Relaxed structures: Ca3Ga4Al2

One point defect at a time was put into Ca3Ga4Al2: Ca vacancy (12-fold site); Al-on-Ca antisite (13-fold site); O interstitial. The perfect cell has 27 atoms. Its lattice was held, and the atoms relaxed.

A neutral Ca vacancy (12-fold site) in Ca3Ga4Al2 (C2/m), 27-atom cell, relaxed in r2SCAN:
{"group": "C2/m", "cell": {"a": 10.967, "b": 13.169, "c": 8.646, "beta": 107.15}, "sites": [["Al", "4i", 0.1645, 0.5, 0.3191], ["Al", "8j", 0.1747, 0.1686, 0.3402], ["Ca", "4g", 0, 0.3332, 0], ["Ca", "4i", 0.1328, 0.5, 0.6851], ["Ca", "8j", 0.1252, 0.164, 0.6937], ["Ga", "4i", 0.0997, 0, 0.4372], ["Ga", "4i", 0.2237, 0.5, 0.0511], ["Ga", "8j", 0.0855, 0.334, 0.4177], ["Ga", "8j", 0.2305, 0.1671, 0.067]]}

A neutral Ca vacancy (12-fold site) in Ca3Ga4Al2 (C2/m), 27-atom cell, relaxed in PBEsol:
{"group": "C2/m", "cell": {"a": 10.832, "b": 13.19, "c": 8.566, "beta": 108.7}, "sites": [["Al", "4i", 0.1588, 0.5, 0.3156], ["Al", "8j", 0.1676, 0.168, 0.3333], ["Ca", "4g", 0, 0.3329, 0], ["Ca", "4i", 0.1384, 0.5, 0.6824], ["Ca", "8j", 0.1326, 0.1652, 0.6886], ["Ga", "4i", 0.0945, 0, 0.4306], ["Ga", "4i", 0.2234, 0.5, 0.0522], ["Ga", "8j", 0.0828, 0.334, 0.414], ["Ga", "8j", 0.2296, 0.1668, 0.0659]]}

A neutral Al-on-Ca antisite (13-fold site) in Ca3Ga4Al2 (C2/m), 27-atom cell, relaxed in r2SCAN:
27
Lattice="5.4831 6.5844 0.0537 -5.4831 6.5844 -0.0537 -2.6297 0 8.2363" pbc="T T T"
Ca -5.511 6.584 0.149
Ga -3.238 4.397 0.469
Ga 2.26 6.584 0.518
Ga -3.238 8.772 0.469
Al -2.256 6.584 2.035
Al 0.413 6.584 2.315
Ca -2.393 2.07 2.653
Ca -2.393 11.099 2.653
Al -4.351 4.601 2.766
Al -4.351 8.568 2.766
Ga 0.016 4.342 3.53
Ga -5.758 6.584 3.528
Ga 0.016 8.827 3.53
Ga -2.408 4.381 4.709
Ga -2.408 8.788 4.709
Al -3.589 6.584 5.206
Ga 3.216 6.584 5.306
Ca -0.327 6.584 5.583
Al -3.517 2.181 5.655
Ca -0.29 2.278 5.686
Ca -0.29 10.891 5.686
Al -3.517 10.988 5.655
Ga -5.062 6.584 7.529
Ga 0.533 4.391 7.843
Ga 0.533 8.777 7.843
Ca -2.678 4.38 8.18
Ca -2.678 8.789 8.18

A neutral Al-on-Ca antisite (13-fold site) in Ca3Ga4Al2 (C2/m), 27-atom cell, relaxed in PBEsol:
27
Lattice="5.416 6.5952 -0.0232 -5.416 6.5952 0.0232 -2.7118 0 8.1254" pbc="T T T"
Ca -5.397 6.595 0.109
Ga 2.246 6.595 0.427
Ga -3.093 4.437 0.573
Ga -3.093 8.753 0.573
Al -2.157 6.595 2.406
Al 0.672 6.595 2.46
Ca -2.385 2.14 2.586
Ca -2.385 11.05 2.586
Al -4.43 4.567 2.738
Al -4.43 8.624 2.738
Ga -0.174 4.323 3.373
Ga -0.174 8.867 3.373
Ga -5.748 6.595 3.516
Ga -2.488 4.405 4.675
Ga 2.801 6.595 4.746
Ga -2.488 8.785 4.675
Al -3.633 6.595 5.292
Al -3.607 2.209 5.535
Ca -0.447 6.595 5.455
Al -3.607 10.982 5.535
Ca -0.411 2.203 5.603
Ca -0.411 10.987 5.603
Ga 0.429 4.4 7.651
Ga -4.861 6.595 7.715
Ga 0.429 8.79 7.651
Ca -2.687 4.335 8.116
Ca -2.687 8.855 8.116

A neutral O interstitial in Ca3Ga4Al2 (C2/m), 27-atom cell, relaxed in r2SCAN:
28
Lattice="5.4831 6.5844 0.0537 -5.4831 6.5844 -0.0537 -2.6297 0 8.2363" pbc="T T T"
Ca 0.116 4.616 0.066
Ca 0.116 8.553 0.066
Ga -3.214 4.378 0.402
Ga -3.214 8.791 0.402
Ga 2.739 6.584 0.914
Al 0.858 2.17 2.642
Ca -2.366 2.339 2.591
Ca -2.372 6.584 2.598
Ca -2.366 10.83 2.591
Al 0.858 10.999 2.642
Ga -6.015 6.584 2.895
Al 0.951 6.584 2.86
Ga -0.184 4.41 3.554
Ga -0.184 8.759 3.554
Ga -2.679 4.44 4.644
Ga -2.679 8.729 4.644
Ga 3.036 6.584 4.85
Ca -0.309 2.131 5.587
Al 1.883 4.388 5.576
Al 1.883 8.781 5.576
Ca -0.309 11.038 5.587
Al -3.297 6.584 5.936
Ca -0.34 6.584 5.895
O -2.089 6.584 7.285
Ga -5.234 6.584 7.598
Ga 0.729 4.302 7.866
Ga 0.729 8.866 7.866
Ca 2.829 6.584 8.145

A neutral O interstitial in Ca3Ga4Al2 (C2/m), 27-atom cell, relaxed in PBEsol:
28
Lattice="5.416 6.5952 -0.0232 -5.416 6.5952 0.0232 -2.7118 0 8.1254" pbc="T T T"
Ca 0.106 4.626 0.043
Ca 0.106 8.564 0.043
Ga -3.182 4.386 0.432
Ga -3.182 8.805 0.432
Ga 2.681 6.595 0.862
Al 0.764 2.178 2.536
Al 0.764 11.012 2.536
Ca -2.427 2.325 2.602
Ca -2.424 6.595 2.585
Ca -2.427 10.866 2.602
Al 0.889 6.595 2.798
Ga -5.987 6.595 2.951
Ga -0.25 4.421 3.46
Ga -0.25 8.769 3.46
Ga -2.686 4.434 4.607
Ga -2.686 8.756 4.607
Ga 3 6.595 4.791
Al -3.591 2.187 5.507
Ca -0.333 2.171 5.475
Al -3.591 11.003 5.507
Ca -0.333 11.019 5.475
Al -3.355 6.595 5.833
Ca -0.412 6.595 5.79
O -2.143 6.595 7.205
Ga -5.305 6.595 7.481
Ga 0.635 4.315 7.744
Ga 0.635 8.875 7.744
Ca 2.682 6.595 7.996
